Computed properties of RbMg4P2As (P4/mmm)

The starting structure is a calculated one from the Alexandria database (agm004772980).

HSE06: hybrid DFT (our DFT code), gave the structure
r2SCAN: meta-GGA DFT (our DFT code), relaxed for itself
PET-OMat-S+D3(BJ): machine-learned potential, relaxed for itself
mBJ: DFT with a model potential (VASP), at the HSE06 geometry

Computing times, on virtual CPUs of a shared AMD EPYC server
Method | k-points | One run
HSE06 (our DFT code) | 6×6×3 | 59 s on 2 CPUs
HSE06 (VASP) | 4×4×2 | not given
r2SCAN (our DFT code) | 6×6×3 | 31 s on 1 CPU
mBJ (VASP) | 6×6×3 | not given
MN15-L (VASP) | 6×6×3 | not given
PET-OMat-S+D3(BJ) | n/a | under 1 s on 1 CPU
One run is the wall time to compute the 8-atom cell from scratch, at fixed geometry with those k-points, plus any analysis of its bands, orbitals and charges, which differs between methods. Semilocal runs correct the energies, forces and stresses of HSE06 (VASP) for a coarse k-mesh, and a single run's time leaves them out.

The formation energy's elemental references include orthorhombic P.

The crystal is tetragonal (P4/mmm). Its primitive cell in extended XYZ format, in Å:
8
Lattice="4.3919 0 0 0 0 -4.3919 0 10.4517 0" pbc="T T T"
Mg 0 3.536 -2.196
Mg 0 6.916 -2.196
Mg 2.196 3.536 0
Mg 2.196 6.916 0
P 2.196 2.285 -2.196
P 2.196 8.167 -2.196
As 0 5.226 0
Rb 0 0 0

At 0 K, HSE06 finds no imaginary vibration at the zone centre.

Property | Method and value
Band gap (eV) | HSE06 gives 1.80, r2SCAN gives 1.51, mBJ gives 1.96
Formation energy (eV/atom) | HSE06 gives −0.738, r2SCAN gives −0.793, PET-OMat-S+D3(BJ) gives −0.633
Volume per atom (Å³) | HSE06 gives 25.20, r2SCAN gives 25.09, PET-OMat-S+D3(BJ) gives 23.91
Bulk modulus (GPa) | PET-OMat-S+D3(BJ) gives 36
Harmonic-mean electron mass (m_e) | r2SCAN gives 0.381, mBJ gives 0.439
Harmonic-mean hole mass (m_e) | r2SCAN gives 0.90

In HSE06 the gap is indirect; the conduction edge is mainly Mg p and As s. LDA in the program VASP disagrees on the band gap, giving 0.96 eV. Local-orbital PBEsol+D3(BJ) in the program SIESTA disagrees on the band gap, giving 0.97 eV.